Relaxed structures from a DFT study of F on Sb's site in GaSb (F-43m)

They can include metastable forms and reference structures, such as a clean host or a free molecule. Learned potentials proposed many of the starting structures, and made any amorphous part.

A periodic cell (FGa27Sb26, charge +2), relaxed in r2SCAN+rVV10:
54
Lattice="9.157 0 -9.157 0 9.157 -9.157 9.157 9.157 0" pbc="T T T"
F 10.689 9.721 -16.801
Sb 13.813 13.824 -16.707
Sb 16.82 16.777 -16.689
Sb 10.583 7.615 -13.767
Sb 13.627 10.63 -13.846
Sb 7.603 10.691 -13.707
Sb 16.754 13.676 -13.701
Sb 10.765 13.816 -13.662
Sb 13.765 16.813 -13.708
Ga 12.228 6.187 -12.253
Ga 9.158 9.185 -12.19
Ga 15.268 9.18 -12.207
Ga 12.222 12.154 -12.22
Ga 15.265 15.25 -12.205
Sb 10.611 4.667 -10.759
Sb 7.608 7.658 -10.705
Sb 13.738 7.666 -10.681
Sb 4.593 10.685 -10.707
Sb 10.682 10.693 -10.677
Sb 13.775 13.671 -10.716
Sb 7.647 13.764 -10.668
Sb 10.78 16.766 -10.656
Sb 16.908 10.637 -10.569
Ga 9.158 6.194 -9.159
Ga 15.308 6.182 -9.173
Ga 6.123 9.187 -9.157
Ga 12.212 9.178 -9.161
Ga 9.15 12.211 -9.164
Ga 15.28 12.154 -9.16
Ga 12.236 15.145 -9.185
Ga 0.166 9.034 -8.999
Sb 7.567 4.657 -7.704
Sb 4.553 7.611 -7.734
Sb 10.687 7.675 -7.629
Sb 7.637 10.692 -7.632
Sb 13.73 10.69 -7.63
Sb 10.683 13.701 -7.632
Ga 2.895 9.029 -6.267
Ga 6.086 0.028 -6.106
Ga 3.057 3.051 -6.102
Ga 6.069 6.178 -6.092
Ga 12.215 6.193 -6.1
Ga 9.153 9.176 -6.105
Ga 6.093 12.157 -6.095
Ga 9.13 15.149 -6.081
Ga 8.871 3.441 -5.809
Sb 4.556 4.614 -4.602
Sb 7.635 7.662 -4.58
Sb 10.684 10.69 -4.588
Ga 6.093 3.14 -3.051
Ga 12.203 9.179 -3.076
Ga 9.144 6.172 -3.016
Ga 9.154 12.16 -3.042
Ga 3.344 3.448 -0.288

A periodic cell (FGa27Sb26), relaxed in r2SCAN+rVV10:
54
Lattice="9.157 0 -9.157 0 9.157 -9.157 9.157 9.157 0" pbc="T T T"
F 10.689 9.555 -16.814
Sb 13.69 13.79 -16.792
Sb 16.78 16.748 -16.718
Ga 15.207 12.234 -15.285
Ga 6.162 9.229 -15.231
Sb 7.784 10.823 -13.892
Sb 13.63 10.664 -13.847
Sb 10.699 13.798 -13.779
Sb 10.613 7.595 -13.729
Sb 16.751 13.685 -13.698
Sb 13.78 16.893 -13.693
Ga 9.13 9.237 -12.268
Ga 12.193 12.228 -12.265
Ga 6.107 6.125 -12.211
Ga 12.24 6.141 -12.199
Ga 3.085 9.228 -12.153
Ga 15.279 9.227 -12.201
Ga 9.19 3.091 -12.146
Sb 7.58 7.749 -10.738
Sb 13.745 7.691 -10.687
Sb 10.689 10.705 -10.708
Sb 7.63 13.746 -10.691
Sb 13.777 13.684 -10.722
Sb 10.751 16.745 -10.694
Sb 10.685 4.654 -10.629
Sb 16.916 10.678 -10.561
Sb 4.411 10.826 -10.524
Ga 15.256 6.131 -9.187
Ga 9.107 6.232 -9.213
Ga 6.047 9.242 -9.192
Ga 9.149 12.202 -9.168
Ga 12.238 15.171 -9.188
Ga 6.163 3.074 -9.13
Ga 12.206 9.2 -9.147
Ga 0.132 8.996 -9.027
Ga 11.826 3.063 -8.777
Sb 4.589 7.595 -7.708
Sb 7.675 4.652 -7.644
Sb 10.684 7.674 -7.63
Sb 7.608 10.706 -7.629
Sb 13.761 10.708 -7.631
Sb 10.683 13.709 -7.634
Ga 9.493 3.098 -6.444
Ga 2.936 8.996 -6.227
Ga 3.061 3.048 -6.096
Ga 6.116 6.142 -6.079
Ga 12.265 6.215 -6.065
Ga 9.172 9.206 -6.109
Ga 9.13 15.172 -6.076
Sb 4.578 4.599 -4.585
Sb 7.634 7.688 -4.577
Sb 10.684 10.713 -4.549
Ga 6.094 3.064 -3.055
Ga 9.135 6.13 -3.067

A periodic cell (FGa27Sb26, charge -2), relaxed in r2SCAN+rVV10:
54
Lattice="9.157 0 -9.157 0 9.157 -9.157 9.157 9.157 0" pbc="T T T"
Ga 15.309 15.294 -18.288
Ga 9.713 9.371 -17.775
F 10.675 12.074 -16.788
Sb 16.895 16.801 -16.792
Sb 13.792 13.748 -16.718
Ga 11.635 9.407 -15.826
Ga 6.166 9.11 -15.27
Ga 18.269 15.191 -15.193
Ga 12.251 15.281 -15.221
Sb 13.532 10.41 -13.933
Sb 10.705 7.654 -13.826
Sb 7.72 10.704 -13.809
Sb 16.767 13.587 -13.706
Sb 10.756 13.752 -13.673
Sb 13.791 16.788 -13.69
Ga 12.271 12.066 -12.285
Ga 12.196 6.131 -12.241
Ga 3.056 9.103 -12.153
Ga 9.177 9.11 -12.248
Ga 15.264 9.269 -12.205
Ga 6.119 12.186 -12.196
Ga 15.275 15.16 -12.202
Ga 9.189 15.295 -12.159
Sb 10.626 4.587 -10.725
Sb 7.598 7.632 -10.715
Sb 13.762 7.617 -10.701
Sb 10.683 10.649 -10.688
Sb 13.773 13.591 -10.703
Sb 7.644 13.731 -10.672
Sb 4.508 10.702 -10.595
Sb 10.693 16.792 -10.579
Sb 16.989 10.418 -10.484
Ga 9.132 6.121 -9.179
Ga 12.227 9.121 -9.16
Ga 15.355 12.064 -9.201
Ga 12.287 15.19 -9.194
Ga 6.07 9.116 -9.134
Ga 9.175 12.19 -9.14
Ga 12.118 3.217 -9.047
Sb 7.589 4.588 -7.681
Sb 10.691 7.603 -7.624
Sb 4.489 7.665 -7.604
Sb 13.755 10.647 -7.615
Sb 7.63 10.652 -7.626
Sb 10.696 13.729 -7.618
Ga 9.271 3.223 -6.188
Ga 6.072 6.137 -6.112
Ga 9.156 9.12 -6.084
Ga 12.215 12.186 -6.098
Ga 6.021 12.061 -6.043
Sb 4.589 4.567 -4.568
Sb 10.704 10.643 -4.557
Sb 7.617 7.619 -4.545
Ga 9.113 12.063 -2.966

A periodic cell (FGa27Sb26, charge -4), relaxed in r2SCAN+rVV10:
54
Lattice="9.157 0 -9.157 0 9.157 -9.157 9.157 9.157 0" pbc="T T T"
Ga 9.66 9.472 -17.643
F 11.071 11.984 -17.253
Sb 13.882 13.844 -16.754
Sb 16.866 16.897 -16.685
Ga 11.582 9.457 -15.771
Ga 9.584 11.48 -15.738
Ga 15.155 12.073 -15.224
Ga 12.159 15.165 -15.227
Ga 18.239 15.199 -15.179
Ga 6.096 9.133 -15.113
Sb 13.497 10.455 -13.923
Sb 10.539 13.514 -13.933
Sb 10.59 7.748 -13.817
Sb 7.605 10.81 -13.709
Sb 16.737 13.589 -13.684
Sb 13.679 16.711 -13.677
Ga 12.187 6.283 -12.325
Ga 12.169 12.14 -12.338
Ga 9.264 15.203 -12.275
Ga 9.012 9.137 -12.205
Ga 15.28 9.356 -12.209
Ga 15.214 15.147 -12.167
Ga 18.288 12.086 -12.095
Ga 6.014 12.188 -12.12
Ga 12.133 18.21 -12.13
Sb 10.666 4.704 -10.834
Sb 13.768 7.694 -10.7
Sb 10.635 10.656 -10.703
Sb 13.713 13.562 -10.683
Sb 7.625 13.773 -10.689
Sb 7.567 7.562 -10.641
Sb 4.492 10.645 -10.596
Sb 10.582 16.783 -10.565
Sb 16.978 10.477 -10.434
Ga 12.387 3.424 -9.333
Ga 9.136 12.207 -9.152
Ga 12.256 15.229 -9.2
Ga 6.216 2.999 -9.128
Ga 9.131 6.033 -9.122
Ga 15.384 6.263 -9.121
Ga 6.035 9.059 -9.08
Ga 12.21 9.178 -9.146
Sb 10.689 7.601 -7.631
Sb 7.613 10.641 -7.627
Sb 13.757 10.668 -7.578
Sb 10.665 13.742 -7.611
Sb 7.81 4.396 -7.521
Sb 4.485 7.617 -7.536
Ga 6.185 6.058 -6.183
Ga 3.052 3.058 -6.077
Ga 9.141 9.1 -6.075
Sb 4.585 4.626 -4.568
Sb 10.687 10.647 -4.552
Sb 7.602 7.612 -4.527

A periodic cell (FGa27Sb26, charge -3, atomic moments summing to 0.6 μB), relaxed in r2SCAN+rVV10:
54
Lattice="9.157 0 -9.157 0 9.157 -9.157 9.157 9.157 0" pbc="T T T"
Ga 15.219 15.227 -18.233
Ga 9.785 9.462 -17.864
Ga 11.783 11.557 -17.898
Sb 13.581 13.523 -16.897
Sb 16.904 16.822 -16.864
F 10.343 12.113 -16.433
Ga 11.748 9.49 -15.886
Ga 15.167 12.138 -15.273
Ga 12.25 15.17 -15.306
Ga 15.33 18.266 -15.331
Ga 18.282 15.249 -15.225
Sb 13.57 10.474 -13.934
Sb 10.759 7.668 -13.848
Sb 7.691 10.673 -13.79
Sb 16.804 13.591 -13.753
Sb 13.814 16.711 -13.807
Sb 10.73 13.833 -13.59
Ga 9.233 9.113 -12.268
Ga 12.259 12.092 -12.285
Ga 15.316 15.167 -12.253
Ga 12.146 6.084 -12.16
Ga 3.177 9.093 -12.237
Ga 15.265 9.317 -12.19
Ga 6.149 12.208 -12.235
Ga 9.177 2.994 -12.112
Ga 9.191 15.384 -12.095
Sb 7.711 7.558 -10.752
Sb 13.769 7.616 -10.701
Sb 4.602 10.697 -10.676
Sb 10.691 10.668 -10.679
Sb 13.799 13.615 -10.727
Sb 7.633 13.764 -10.666
Sb 10.775 16.864 -10.608
Sb 10.79 4.385 -10.525
Sb 17.002 10.486 -10.51
Ga 6.16 9.091 -9.252
Ga 9.215 6.029 -9.18
Ga 12.23 9.114 -9.163
Ga 15.364 12.098 -9.185
Ga 12.307 15.208 -9.219
Ga 9.168 12.214 -9.144
Sb 7.505 4.69 -7.657
Sb 4.524 7.723 -7.683
Sb 7.629 10.65 -7.654
Sb 10.691 7.599 -7.618
Sb 13.745 10.672 -7.631
Sb 10.714 13.755 -7.637
Ga 3.069 3.06 -6.092
Ga 6.023 6.242 -6.102
Ga 9.177 9.16 -6.09
Ga 9.02 3.411 -5.952
Sb 4.584 4.613 -4.559
Sb 7.624 7.675 -4.533
Sb 10.735 10.657 -4.549

A periodic cell (FGa27Sb26, charge -1, atomic moments summing to 0.5 μB), relaxed in r2SCAN+rVV10:
54
Lattice="9.157 0 -9.157 0 9.157 -9.157 9.157 9.157 0" pbc="T T T"
Ga 9.651 9.576 -18.164
Ga 15.291 15.287 -18.242
Sb 13.506 13.621 -16.963
Sb 16.966 16.945 -16.883
F 10.794 9.558 -16.182
Ga 15.133 12.262 -15.37
Ga 6.21 9.196 -15.324
Ga 18.285 15.286 -15.306
Sb 7.788 10.751 -13.879
Sb 13.673 10.692 -13.794
Sb 16.709 13.745 -13.836
Sb 10.675 13.81 -13.765
Sb 13.779 16.841 -13.837
Sb 10.676 7.453 -13.6
Ga 3.131 9.188 -12.25
Ga 9.168 9.179 -12.26
Ga 12.172 12.233 -12.259
Ga 18.248 12.283 -12.26
Ga 15.241 15.29 -12.278
Ga 15.257 9.229 -12.195
Ga 6.136 12.195 -12.186
Sb 7.558 7.721 -10.76
Sb 13.767 7.651 -10.656
Sb 10.687 10.692 -10.702
Sb 16.851 10.716 -10.659
Sb 13.738 13.738 -10.746
Sb 7.641 13.765 -10.673
Sb 10.765 16.869 -10.671
Sb 10.619 4.538 -10.617
Sb 4.409 10.775 -10.57
Ga 6.117 3.084 -9.203
Ga 9.086 6.197 -9.242
Ga 6.041 9.224 -9.197
Ga 12.207 9.174 -9.154
Ga 9.159 12.21 -9.166
Ga 12.22 15.24 -9.194
Ga 11.373 2.669 -8.79
Sb 7.651 4.614 -7.67
Sb 4.619 7.58 -7.66
Sb 10.652 7.651 -7.655
Sb 13.758 10.711 -7.654
Sb 7.596 10.709 -7.646
Sb 10.691 13.739 -7.643
Ga 9.448 3.094 -6.396
Ga 12.243 6.116 -6.16
Ga 6.146 6.11 -6.061
Ga 9.158 9.204 -6.125
Ga 12.214 12.21 -6.113
Ga 3.083 8.884 -5.968
Sb 4.606 4.554 -4.566
Sb 7.637 7.688 -4.563
Sb 10.674 10.717 -4.574
Ga 9.165 6.191 -3.001
Ga 3.115 6.007 -2.921

A periodic cell (FGa27Sb26, charge +1, atomic moments summing to 0.4 μB), relaxed in r2SCAN+rVV10:
54
Lattice="9.157 0 -9.157 0 9.157 -9.157 9.157 9.157 0" pbc="T T T"
F 10.679 9.726 -16.814
Sb 13.763 13.791 -16.75
Sb 16.802 16.768 -16.716
Sb 10.609 7.614 -13.757
Sb 13.635 10.65 -13.84
Sb 7.651 10.71 -13.756
Sb 16.76 13.681 -13.704
Sb 10.719 13.791 -13.71
Sb 13.759 16.815 -13.713
Ga 12.235 6.164 -12.23
Ga 9.148 9.184 -12.208
Ga 15.27 9.207 -12.205
Ga 12.21 12.19 -12.237
Ga 15.265 15.256 -12.208
Sb 10.657 4.636 -10.706
Sb 7.612 7.66 -10.704
Sb 13.74 7.675 -10.685
Sb 4.557 10.706 -10.667
Sb 10.685 10.695 -10.691
Sb 13.769 13.68 -10.713
Sb 7.637 13.752 -10.678
Sb 10.751 16.763 -10.67
Sb 16.901 10.654 -10.572
Ga 6.135 3.032 -9.15
Ga 12.27 3.21 -9.211
Ga 9.148 6.169 -9.168
Ga 15.28 6.155 -9.185
Ga 6.107 9.184 -9.168
Ga 12.206 9.184 -9.154
Ga 9.152 12.207 -9.165
Ga 12.234 15.174 -9.184
Ga 0.151 9.054 -9.008
Sb 7.614 4.63 -7.66
Sb 4.562 7.614 -7.705
Sb 10.686 7.659 -7.632
Sb 7.626 10.693 -7.633
Sb 13.743 10.693 -7.63
Sb 10.685 13.71 -7.633
Ga 2.901 9.066 -6.258
Ga 6.103 0.026 -6.096
Ga 3.059 3.05 -6.099
Ga 9.114 3.201 -6.053
Ga 6.089 6.159 -6.082
Ga 12.221 6.17 -6.093
Ga 9.165 9.183 -6.111
Ga 6.081 12.188 -6.107
Ga 9.132 15.173 -6.083
Sb 4.57 4.602 -4.589
Sb 7.632 7.675 -4.579
Sb 10.686 10.694 -4.572
Ga 3.059 0.02 -3.056
Ga 6.1 3.104 -3.057
Ga 0.009 3.035 -3.024
Ga 9.13 6.153 -3.039

A periodic cell (FGa27Sb26, charge +2), relaxed in r2SCAN+rVV10:
54
Lattice="9.157 0 -9.157 0 9.157 -9.157 9.157 9.157 0" pbc="T T T"
F 9.95 10.442 -16.946
Sb 13.838 13.766 -16.707
Sb 16.802 16.784 -16.742
Ga 15.218 18.27 -15.259
Ga 12.224 15.263 -15.244
Sb 10.665 7.581 -13.725
Sb 7.642 10.59 -13.745
Sb 13.822 10.74 -13.682
Sb 10.723 13.708 -13.733
Sb 16.822 13.754 -13.707
Sb 13.725 16.774 -13.694
Ga 6.127 6.116 -12.198
Ga 3.047 9.16 -12.189
Ga 9.208 9.159 -12.177
Ga 6.192 12.236 -12.233
Ga 12.224 12.205 -12.177
Ga 9.224 15.3 -12.154
Sb 10.675 4.594 -10.737
Sb 7.664 7.63 -10.685
Sb 13.772 7.622 -10.668
Sb 4.675 10.638 -10.721
Sb 10.73 10.666 -10.663
Sb 16.813 10.72 -10.665
Sb 7.699 13.731 -10.674
Sb 13.737 13.768 -10.689
Sb 10.711 16.881 -10.567
Ga 9.205 6.13 -9.164
Ga 9.205 12.195 -9.158
Ga 15.219 12.194 -9.187
Ga 6.173 15.271 -9.173
Ga 12.242 9.134 -9.146
Ga 6.191 9.169 -9.129
Ga 12.202 15.25 -9.143
Ga 9.13 0.102 -9.027
Sb 7.636 4.564 -7.726
Sb 4.663 7.576 -7.669
Sb 10.724 7.616 -7.623
Sb 7.714 10.67 -7.613
Sb 13.751 10.669 -7.631
Sb 10.72 13.706 -7.621
Ga 3.092 3.038 -6.102
Ga 6.193 6.081 -6.071
Ga 9.213 9.133 -6.088
Ga 6.211 12.188 -6.096
Ga 9.175 15.217 -6.133
Ga 9.017 3.127 -6.035
Ga 3.36 8.898 -5.835
Sb 4.629 4.558 -4.594
Sb 7.696 7.622 -4.558
Sb 10.723 10.678 -4.583
Ga 3.133 6.102 -3.067
Ga 9.181 12.176 -3.082
Ga 6.171 9.12 -3.018
Ga 3.39 3.354 -0.272

A periodic cell (FGa27Sb26, charge +2), relaxed in r2SCAN+rVV10:
54
Lattice="9.157 0 -9.157 0 9.157 -9.157 9.157 9.157 0" pbc="T T T"
Sb 13.791 13.764 -16.69
Sb 16.803 16.767 -16.702
F 11.119 10.126 -16.525
Sb 10.666 7.658 -13.758
Sb 13.704 10.688 -13.773
Sb 7.623 10.659 -13.691
Sb 16.797 13.738 -13.708
Sb 10.767 13.776 -13.662
Sb 13.771 16.809 -13.704
Ga 6.131 6.113 -12.187
Ga 12.225 6.144 -12.231
Ga 9.195 9.164 -12.179
Ga 6.107 12.245 -12.174
Ga 12.242 12.171 -12.168
Ga 9.154 15.288 -12.167
Sb 10.649 4.607 -10.707
Sb 7.659 7.641 -10.68
Sb 13.738 7.636 -10.67
Sb 4.615 10.634 -10.662
Sb 10.7 10.685 -10.655
Sb 16.775 10.721 -10.698
Sb 13.763 13.732 -10.687
Sb 10.78 16.762 -10.656
Sb 7.653 13.74 -10.646
Ga 15.277 6.124 -9.152
Ga 3.096 6.045 -9.114
Ga 9.186 6.146 -9.14
Ga 6.161 9.139 -9.12
Ga 12.219 9.151 -9.144
Ga 9.176 12.203 -9.136
Ga 15.241 12.187 -9.138
Sb 7.614 4.607 -7.68
Sb 4.591 7.627 -7.644
Sb 10.702 7.644 -7.61
Sb 7.66 10.683 -7.612
Sb 13.728 10.682 -7.62
Sb 10.702 13.713 -7.612
Ga 3.023 9.154 -6.173
Ga 6.093 0.027 -6.1
Ga 3.076 3.052 -6.082
Ga 0.039 6.055 -6.074
Ga 6.105 6.125 -6.079
Ga 12.229 6.16 -6.076
Ga 9.175 9.155 -6.091
Ga 6.154 12.178 -6.068
Ga 8.936 3.338 -5.833
Sb 4.588 4.587 -4.566
Sb 7.651 7.636 -4.571
Sb 10.701 10.683 -4.581
Ga 3.061 0.019 -3.062
Ga 6.08 9.138 -3.079
Ga 9.181 12.191 -3.071
Ga 3.3 3.298 -0.189
Ga 8.99 8.948 -0.175

A periodic cell (FGa27Sb26), relaxed in r2SCAN+rVV10:
54
Lattice="9.157 0 -9.157 0 9.157 -9.157 9.157 9.157 0" pbc="T T T"
Ga 15.264 15.276 -18.275
F 10.644 10.559 -17.846
Sb 13.625 13.648 -16.842
Sb 16.879 16.89 -16.808
Ga 9.495 11.88 -15.418
Ga 12.184 15.211 -15.252
Ga 6.153 9.187 -15.241
Ga 12.223 9.177 -15.145
Sb 10.62 13.698 -13.759
Sb 16.758 13.773 -13.786
Sb 13.753 16.764 -13.799
Sb 10.645 7.639 -13.698
Sb 7.684 10.722 -13.739
Sb 13.746 10.745 -13.7
Ga 6.095 6.12 -12.213
Ga 12.222 6.098 -12.181
Ga 9.111 9.163 -12.162
Ga 15.268 9.159 -12.198
Ga 12.191 12.271 -12.185
Sb 10.624 4.565 -10.686
Sb 13.744 7.638 -10.671
Sb 4.554 10.624 -10.697
Sb 10.695 10.682 -10.681
Sb 16.777 10.755 -10.711
Sb 7.617 13.737 -10.654
Sb 13.76 13.749 -10.658
Sb 10.719 16.761 -10.735
Sb 7.615 7.606 -10.644
Ga 9.165 12.196 -9.159
Ga 12.207 15.256 -9.152
Ga 6.147 3.109 -9.104
Ga 9.123 6.072 -9.105
Ga 6.1 9.152 -9.14
Ga 12.219 9.167 -9.143
Sb 10.694 7.619 -7.638
Sb 4.53 7.665 -7.618
Sb 7.632 10.682 -7.63
Sb 13.764 10.688 -7.63
Sb 10.685 13.73 -7.631
Sb 7.756 4.472 -7.51
Ga 0.011 6.126 -6.131
Ga 6.105 6.08 -6.101
Ga 9.163 9.139 -6.119
Ga 6.082 12.227 -6.145
Ga 12.217 12.194 -6.115
Sb 4.562 4.573 -4.573
Sb 7.616 7.635 -4.586
Sb 10.678 10.678 -4.598
Ga 9.119 6.091 -3.054
Ga 12.229 9.119 -3.123
Ga 9.133 12.236 -3.122
Ga 6.097 3.066 -3.037
Ga 0.098 0.093 -0.147
Ga 2.873 2.876 -0.061

A periodic cell (FGa27Sb26), relaxed in r2SCAN+rVV10:
54
Lattice="9.157 0 -9.157 0 9.157 -9.157 9.157 9.157 0" pbc="T T T"
Ga 11.863 11.892 -18.126
Sb 13.624 13.676 -16.973
Sb 16.782 16.8 -16.834
F 10.68 10.567 -15.8
Ga 15.23 12.305 -15.379
Ga 9.33 12.07 -15.27
Ga 12.099 9.288 -15.196
Sb 7.666 10.656 -13.782
Sb 13.731 10.795 -13.789
Sb 10.746 13.753 -13.808
Sb 16.772 13.772 -13.811
Sb 13.742 16.808 -13.808
Sb 10.649 7.64 -13.747
Ga 6.119 6.15 -12.266
Ga 9.14 9.146 -12.195
Ga 12.232 12.273 -12.203
Sb 13.735 7.667 -10.758
Sb 16.755 10.775 -10.799
Sb 7.649 13.758 -10.76
Sb 10.73 16.811 -10.778
Sb 10.773 4.553 -10.695
Sb 7.618 7.631 -10.68
Sb 10.691 10.709 -10.728
Sb 4.529 10.776 -10.701
Sb 13.765 13.805 -10.693
Ga 6.123 3.097 -9.172
Ga 3.052 6.147 -9.172
Ga 9.192 6.073 -9.233
Ga 6.066 9.214 -9.237
Ga 12.2 9.162 -9.205
Ga 9.148 12.221 -9.211
Sb 10.673 7.641 -7.686
Sb 4.499 7.762 -7.667
Sb 7.609 10.716 -7.686
Sb 13.732 10.702 -7.697
Sb 10.681 13.749 -7.69
Sb 7.743 4.519 -7.644
Ga 6.104 6.136 -6.207
Ga 12.263 6.115 -6.212
Ga 9.158 9.193 -6.175
Ga 15.258 9.189 -6.162
Ga 12.207 12.22 -6.16
Ga 9.173 15.276 -6.16
Sb 4.597 4.601 -4.669
Sb 7.622 7.661 -4.66
Sb 10.674 10.712 -4.634
Ga 6.079 9.186 -3.155
Ga 3.107 0.065 -3.127
Ga 0.038 3.148 -3.12
Ga 6.113 3.081 -3.126
Ga 3.078 6.106 -3.119
Ga 9.155 6.122 -3.15
Ga 8.985 9.049 -0.267
Ga 6.085 6.102 -0.09

A periodic cell (FGa27Sb26, charge -2), relaxed in r2SCAN+rVV10:
54
Lattice="9.157 0 -9.157 0 9.157 -9.157 9.157 9.157 0" pbc="T T T"
Ga 15.213 15.273 -18.248
Ga 11.184 10.254 -17.297
Sb 13.501 13.578 -17.053
Sb 16.862 16.904 -16.885
F 10.03 11.144 -15.872
Ga 15.231 12.385 -15.397
Ga 9.191 6.205 -15.32
Sb 10.757 7.755 -13.851
Sb 13.816 10.751 -13.805
Sb 16.845 13.785 -13.817
Sb 13.783 16.81 -13.826
Sb 10.748 13.816 -13.74
Sb 7.468 10.746 -13.589
Ga 6.169 6.149 -12.288
Ga 9.204 9.22 -12.283
Ga 12.251 12.22 -12.255
Ga 9.269 3.238 -12.192
Ga 12.127 6.138 -12.199
Ga 3.147 9.166 -12.222
Ga 5.876 12.189 -11.984
Sb 7.719 7.649 -10.755
Sb 16.824 10.751 -10.795
Sb 10.696 16.761 -10.779
Sb 13.76 7.654 -10.728
Sb 10.71 10.73 -10.708
Sb 7.591 13.766 -10.679
Sb 13.774 13.785 -10.743
Sb 10.923 4.458 -10.489
Sb 4.295 10.689 -10.365
Ga 9.272 6.102 -9.254
Ga 3.087 6.144 -9.192
Ga 6.144 9.151 -9.24
Ga 12.235 9.173 -9.195
Ga 9.158 12.242 -9.176
Ga 15.282 12.216 -9.222
Sb 7.668 4.599 -7.714
Sb 10.697 7.672 -7.65
Sb 7.624 10.718 -7.659
Sb 13.744 10.73 -7.668
Sb 10.71 13.776 -7.662
Sb 4.717 7.562 -7.648
Ga 6.158 0.057 -6.161
Ga 12.301 6.095 -6.229
Ga 3.234 9.244 -6.25
Ga 3.065 3.084 -6.106
Ga 6.178 6.053 -6.097
Ga 9.192 9.232 -6.129
Ga 8.922 3.291 -5.843
Sb 7.663 7.664 -4.615
Sb 10.713 10.721 -4.557
Sb 4.572 4.609 -4.545
Ga 9.147 6.101 -3.081
Ga 6.119 9.192 -3.098
Ga 0.103 0.125 -0.166

A periodic cell (FGa27Sb26, charge -3, atomic moments summing to 0.6 μB), relaxed in r2SCAN+rVV10:
54
Lattice="9.157 0 -9.157 0 9.157 -9.157 9.157 9.157 0" pbc="T T T"
Ga 15.363 15.376 -18.283
Ga 9.635 9.475 -17.666
F 10.977 12.025 -17.245
Sb 13.863 13.825 -16.741
Sb 16.849 16.871 -16.713
Ga 11.586 9.506 -15.703
Ga 9.583 11.586 -15.66
Ga 6.074 9.106 -15.151
Ga 15.181 12.094 -15.21
Ga 12.169 15.182 -15.219
Ga 18.239 15.213 -15.183
Sb 13.552 10.469 -13.889
Sb 10.584 13.542 -13.877
Sb 10.612 7.729 -13.808
Sb 7.63 10.716 -13.729
Sb 16.741 13.621 -13.677
Sb 13.67 16.726 -13.662
Ga 12.213 6.268 -12.315
Ga 12.21 12.144 -12.305
Ga 9.049 9.107 -12.172
Ga 15.303 9.321 -12.19
Ga 9.254 15.236 -12.235
Ga 15.22 15.176 -12.16
Ga 18.289 12.113 -12.107
Ga 12.148 18.268 -12.134
Sb 10.665 4.716 -10.83
Sb 13.779 7.681 -10.694
Sb 10.657 10.655 -10.7
Sb 13.726 13.598 -10.667
Sb 7.651 13.764 -10.68
Sb 7.559 7.572 -10.611
Sb 4.53 10.692 -10.631
Sb 10.616 16.827 -10.552
Sb 16.979 10.501 -10.454
Ga 12.348 3.418 -9.308
Ga 3.101 6.096 -9.181
Ga 6.204 3.001 -9.133
Ga 9.136 6.042 -9.113
Ga 6.044 9.126 -9.086
Ga 12.215 9.166 -9.147
Ga 9.169 12.209 -9.148
Sb 10.697 7.602 -7.626
Sb 4.475 7.682 -7.55
Sb 7.635 10.669 -7.619
Sb 13.754 10.666 -7.588
Sb 10.674 13.76 -7.608
Sb 7.798 4.397 -7.532
Ga 6.164 6.092 -6.162
Ga 3.055 3.061 -6.092
Ga 9.159 9.117 -6.083
Sb 4.591 4.621 -4.586
Sb 10.687 10.675 -4.561
Sb 7.628 7.62 -4.537
Ga 6.079 3.069 -3.016

A periodic cell (FGa27Sb26, charge -3, atomic moments summing to 0.6 μB), relaxed in r2SCAN+rVV10:
54
Lattice="9.157 0 -9.157 0 9.157 -9.157 9.157 9.157 0" pbc="T T T"
Ga 15.275 15.321 -18.214
Ga 9.78 9.549 -18.025
Ga 11.799 11.505 -17.941
Sb 13.6 13.547 -16.959
Sb 16.961 16.941 -16.86
Ga 11.739 9.615 -15.927
F 9.974 10.895 -15.516
Ga 9.145 6.135 -15.264
Ga 6.175 9.145 -15.297
Ga 12.261 15.16 -15.349
Sb 13.596 10.508 -13.973
Sb 10.72 7.784 -13.91
Sb 16.821 13.624 -13.804
Sb 13.813 16.69 -13.826
Sb 10.744 13.79 -13.649
Sb 7.453 10.694 -13.542
Ga 12.132 6.172 -12.257
Ga 15.253 9.273 -12.273
Ga 12.295 12.104 -12.298
Ga 15.33 15.162 -12.267
Ga 12.31 18.213 -12.266
Ga 9.182 9.136 -12.248
Ga 9.207 15.349 -12.143
Sb 7.725 7.515 -10.729
Sb 13.776 7.627 -10.731
Sb 10.702 10.681 -10.704
Sb 13.811 13.63 -10.726
Sb 10.847 4.398 -10.602
Sb 16.963 10.501 -10.63
Sb 4.52 10.588 -10.576
Sb 7.635 13.789 -10.641
Sb 10.775 16.821 -10.635
Ga 9.275 5.982 -9.203
Ga 3.19 6.079 -9.198
Ga 6.18 9.025 -9.201
Ga 12.241 9.128 -9.191
Ga 15.374 12.084 -9.223
Ga 9.186 12.219 -9.156
Sb 7.688 4.502 -7.657
Sb 10.708 7.596 -7.651
Sb 7.645 10.653 -7.673
Sb 4.592 7.662 -7.6
Sb 13.758 10.671 -7.647
Sb 10.726 13.771 -7.65
Ga 6.151 6.093 -6.169
Ga 6.026 12.169 -6.162
Ga 3.07 3.05 -6.113
Ga 9.185 9.146 -6.12
Ga 8.949 3.211 -5.746
Sb 4.573 4.622 -4.585
Sb 7.642 7.63 -4.583
Sb 10.737 10.645 -4.573
Ga 0.032 3.023 -3.007
Ga 5.952 3.115 -2.882
